Orthorhombic In5Al from first principles

The starting structure is a calculated one from the Alexandria database (agm001194023).

The geometry is from r2SCAN (our DFT code, 500 eV cutoff) under symmetry constraints. Values from PBEsol (our DFT code) and the machine-learned potential PET-OMat-S follow a separate relaxation.

Computing times, on virtual CPUs of a shared AMD EPYC server
Method | k-points | One run
r2SCAN (our DFT code) | 7×7×8 | 46 s on 1 CPU
r2SCAN (GPAW) | 7×7×8 | not given
PBEsol (our DFT code) | 7×7×8 | 30 s on 1 CPU
r2SCAN+SOC (our DFT code) | 7×7×8 | 49 s on 2 CPUs
HSE06 (our DFT code) | 7×7×8 | 43 s on 6 CPUs
HSEsol (our DFT code) | 7×7×8 | 42 s on 6 CPUs
PET-OMat-S | n/a | under 1 s on 1 CPU
One run is the wall time to compute the 6-atom cell from scratch, at fixed geometry with those k-points, plus any analysis of its bands, orbitals and charges, which differs between methods.

The density of states is a broadened average over interpolated bands, and can be 20% or more from the value at the Fermi level itself.

Formation energy (eV/atom): r2SCAN gives 0.088, PBEsol gives 0.067, PET-OMat-S gives 0.084
Volume per atom (Å³): r2SCAN gives 24.80, PBEsol gives 24.20, PET-OMat-S gives 26.23
Density of states at E_F (states/eV per atom): r2SCAN gives 0.34, PBEsol gives 0.36
Highest phonon at Γ (cm⁻¹): PBEsol gives 166, PET-OMat-S gives 122

It has no band gap in r2SCAN, and the states at the Fermi level are mainly In p and In s. It has none in HSE06 or HSEsol either. With 10×10×11 k-points in place of 7×7×8, r2SCAN gives a density of states at E_F of 0.40 states/eV per atom.

At 0 K, PET-OMat-S finds almost no stiffness against one strain. In r2SCAN it is unstable against its elements.

data_In5Al
_symmetry_space_group_name_H-M 'Cmmm'
_symmetry_Int_Tables_number 65
_cell_length_a 5.098
_cell_length_b 13.305
_cell_length_c 4.387
_cell_angle_alpha 90
_cell_angle_beta 90
_cell_angle_gamma 90
loop_
_atom_site_label
_atom_site_fract_x
_atom_site_fract_y
_atom_site_fract_z
Al1 0 0.5 0.5
In1 0 0 0
In2 0 0.3429 0
In3 0 0.1671 0.5